Relaxed structures: SiGeS2Se2

The amount of Sb in a sheet of SiGeS2Se2 was varied, by putting it in place of one Ge atom in cells of 36 and 24 atoms. In each cell the atoms and the in-plane lattice relaxed.

A sheet of SiGeS2Se2, relaxed in PBEsol (Quantum ESPRESSO):
6
Lattice="5.9568 0 0 0 3.4041 0 0 0 15.8632" pbc="T T F"
S 2.055 0 6.539
S 4.877 1.702 6.516
Ge 5.944 0 7.868
Si 2.982 1.702 7.851
Se 3.915 0 9.354
Se 1.076 1.702 9.358

Sb substituting for Ge in a sheet of SiGeS2Se2, 16.7% Sb, relaxed in PBEsol (Quantum ESPRESSO):
36
Lattice="-6.0225 10.271 0 -6.0225 -10.271 0 0 0 15.8632" pbc="T T F"
S -7.134 -5.127 6.518
S -3.953 -3.438 6.539
S -1.183 -1.815 6.471
S -7.108 -1.713 6.522
S -9.831 0 6.513
S -3.95 0 6.545
S -7.108 1.713 6.522
S -1.183 1.815 6.471
S -3.953 3.438 6.539
S -7.134 5.127 6.518
S -9.948 -3.422 6.552
S -9.948 3.422 6.552
Si -3.051 -1.739 7.844
Si -3.051 1.739 7.844
Ge -6.041 -6.797 7.873
Si -9.027 -5.131 7.854
Ge -6.03 -3.424 7.866
Si -8.977 -1.735 7.861
Ge -6.031 0 7.875
Sb -0.007 0 7.863
Si -8.977 1.735 7.861
Ge -6.03 3.424 7.866
Si -9.027 5.131 7.854
Ge -6.041 6.797 7.873
Se -2.08 -3.421 9.343
Se -2.08 3.421 9.343
Se -4.925 -5.125 9.355
Se -8.072 -3.438 9.356
Se -10.891 -1.808 9.389
Se -4.946 -1.715 9.355
Se -8.086 0 9.352
Se -2.173 0 9.37
Se -4.946 1.715 9.355
Se -10.891 1.808 9.389
Se -8.072 3.438 9.356
Se -4.925 5.125 9.355

Sb substituting for Ge in a sheet of SiGeS2Se2, 25% Sb, relaxed in PBEsol (Quantum ESPRESSO):
24
Lattice="-6.0402 6.8825 0 -6.0402 -6.8825 0 0 0 15.8632" pbc="T T F"
S -7.235 -5.069 6.474
S -3.954 -3.454 6.549
S -7.13 -1.717 6.521
S -9.862 0 6.512
S -7.13 1.717 6.521
S -3.954 3.454 6.549
S -7.235 5.069 6.474
S -3.959 0 6.551
Si -3.058 -1.741 7.848
Si -3.058 1.741 7.848
Ge -6.053 -3.41 7.873
Si -9.004 -1.734 7.859
Ge -6.048 0 7.878
Sb -0.01 0 7.862
Si -9.004 1.734 7.859
Ge -6.053 3.41 7.873
Se -8.108 -3.455 9.345
Se -8.107 0 9.346
Se -8.108 3.455 9.345
Se -4.876 -5.079 9.386
Se -4.964 -1.719 9.356
Se -2.179 0 9.372
Se -4.964 1.719 9.356
Se -4.876 5.079 9.386
